Relaxed structures: Pb3SeTe2

Hydrostatic pressure was applied to Pb3SeTe2. The atoms and the lattice relaxed at each pressure.

Pb3SeTe2 (P-3m1), at 1 GPa, relaxed in PBE (Quantum ESPRESSO):
{"group": "P-3m1", "cell": {"a": 4.522, "c": 11.074}, "sites": [["Pb", "1a", 0, 0, 0], ["Pb", "2d", "1/3", "2/3", 0.3474], ["Se", "1b", 0, 0, 0.5], ["Te", "2d", "1/3", "2/3", 0.8266]]}

Pb3SeTe2 (P-3m1), at 2 GPa, relaxed in PBE (Quantum ESPRESSO):
{"group": "P-3m1", "cell": {"a": 4.491, "c": 10.994}, "sites": [["Pb", "1a", 0, 0, 0], ["Pb", "2d", "1/3", "2/3", 0.3475], ["Se", "1b", 0, 0, 0.5], ["Te", "2d", "1/3", "2/3", 0.8265]]}

Pb3SeTe2 (P-3m1), at 3 GPa, relaxed in PBE (Quantum ESPRESSO):
{"group": "P-3m1", "cell": {"a": 4.462, "c": 10.921}, "sites": [["Pb", "1a", 0, 0, 0], ["Pb", "2d", "1/3", "2/3", 0.3477], ["Se", "1b", 0, 0, 0.5], ["Te", "2d", "1/3", "2/3", 0.8264]]}
